Relaxed structures: BaSrCaB2O6

In BaSrCaB2O6, every Ca atom was replaced by Mg, Zn or Cd. Each began in the structure of BaSrCaB2O6, and the atoms and the lattice relaxed within its symmetry.

BaSrCaB2O6 (Cm), relaxed in r2SCAN+D3(BJ):
{"group": "Cm", "cell": {"a": 9.483, "b": 5.351, "c": 6.516, "beta": 119.61}, "sites": [["B", "2a", 0.0561, 0.5, 0.7501], ["B", "2a", 0.4454, 0, 0.248], ["Ba", "2a", 0.2912, 0.5, 0.3178], ["Ca", "2a", 0.4986, 0.5, 0.0008], ["O", "2a", 0.2188, 0.5, 0.8213], ["O", "2a", 0.2788, 0, 0.1447], ["O", "4b", 0.0295, 0.2761, 0.2936], ["O", "4b", 0.4722, 0.2211, 0.72], ["Sr", "2a", 0.2075, 0, 0.6902]]}

BaSrMgB2O6 (Cm), relaxed in PBEsol:
{"group": "Cm", "cell": {"a": 9.199, "b": 5.204, "c": 6.17, "beta": 118.5}, "sites": [["B", "2a", 0.0702, 0.5, 0.7651], ["B", "2a", 0.4311, 0, 0.2316], ["Ba", "2a", 0.2874, 0.5, 0.3261], ["Mg", "2a", 0.4989, 0.5, 0], ["O", "2a", 0.2325, 0.5, 0.8096], ["O", "2a", 0.2639, 0, 0.1591], ["O", "4b", 0.0144, 0.2685, 0.2616], ["O", "4b", 0.4872, 0.2284, 0.7465], ["Sr", "2a", 0.2126, 0, 0.6924]]}

BaSrMgB2O6 (Cm), relaxed in r2SCAN+D3(BJ):
{"group": "Cm", "cell": {"a": 9.201, "b": 5.211, "c": 6.154, "beta": 118.31}, "sites": [["B", "2a", 0.0725, 0.5, 0.7662], ["B", "2a", 0.4287, 0, 0.2302], ["Ba", "2a", 0.2866, 0.5, 0.329], ["Mg", "2a", 0.4991, 0.5, 0.0002], ["O", "2a", 0.2331, 0.5, 0.8054], ["O", "2a", 0.2632, 0, 0.1639], ["O", "4b", 0.0109, 0.2697, 0.2574], ["O", "4b", 0.4907, 0.2274, 0.7501], ["Sr", "2a", 0.2135, 0, 0.6901]]}

BaSrZnB2O6 (Cm), relaxed in PBEsol:
{"group": "Cm", "cell": {"a": 9.353, "b": 5.153, "c": 6.134, "beta": 117.43}, "sites": [["B", "2a", 0.0625, 0.5, 0.7665], ["B", "2a", 0.4403, 0, 0.231], ["Ba", "2a", 0.2904, 0.5, 0.3216], ["O", "2a", 0.2209, 0.5, 0.8098], ["O", "2a", 0.2769, 0, 0.152], ["O", "4b", 0.0241, 0.2662, 0.2691], ["O", "4b", 0.4793, 0.2305, 0.7438], ["Sr", "2a", 0.2076, 0, 0.6938], ["Zn", "2a", 0.4946, 0.5, 0.9996]]}

BaSrZnB2O6 (Cm), relaxed in r2SCAN+D3(BJ):
{"group": "Cm", "cell": {"a": 9.346, "b": 5.169, "c": 6.128, "beta": 117.35}, "sites": [["B", "2a", 0.0649, 0.5, 0.7668], ["B", "2a", 0.4375, 0, 0.23], ["Ba", "2a", 0.2895, 0.5, 0.3249], ["O", "2a", 0.2222, 0.5, 0.8064], ["O", "2a", 0.275, 0, 0.1551], ["O", "4b", 0.0205, 0.2678, 0.2659], ["O", "4b", 0.4827, 0.229, 0.7465], ["Sr", "2a", 0.2087, 0, 0.6915], ["Zn", "2a", 0.496, 0.5, 0.0002]]}

BaSrCdB2O6 (Cm), relaxed in PBEsol:
{"group": "Cm", "cell": {"a": 9.49, "b": 5.261, "c": 6.435, "beta": 118.65}, "sites": [["B", "2a", 0.0527, 0.5, 0.7532], ["B", "2a", 0.4493, 0, 0.2454], ["Ba", "2a", 0.292, 0.5, 0.313], ["Cd", "2a", 0.4971, 0.5, 0.002], ["O", "2a", 0.2138, 0.5, 0.8218], ["O", "2a", 0.2844, 0, 0.14], ["O", "4b", 0.0351, 0.2721, 0.2965], ["O", "4b", 0.467, 0.2252, 0.7183], ["Sr", "2a", 0.2064, 0, 0.695]]}

BaSrCdB2O6 (Cm), relaxed in r2SCAN+D3(BJ):
{"group": "Cm", "cell": {"a": 9.501, "b": 5.282, "c": 6.443, "beta": 118.74}, "sites": [["B", "2a", 0.0546, 0.5, 0.7535], ["B", "2a", 0.4475, 0, 0.2448], ["Ba", "2a", 0.2913, 0.5, 0.3149], ["Cd", "2a", 0.4974, 0.5, 0.0022], ["O", "2a", 0.2146, 0.5, 0.8185], ["O", "2a", 0.2832, 0, 0.142], ["O", "4b", 0.0324, 0.2737, 0.2943], ["O", "4b", 0.4699, 0.2236, 0.721], ["Sr", "2a", 0.2068, 0, 0.6936]]}
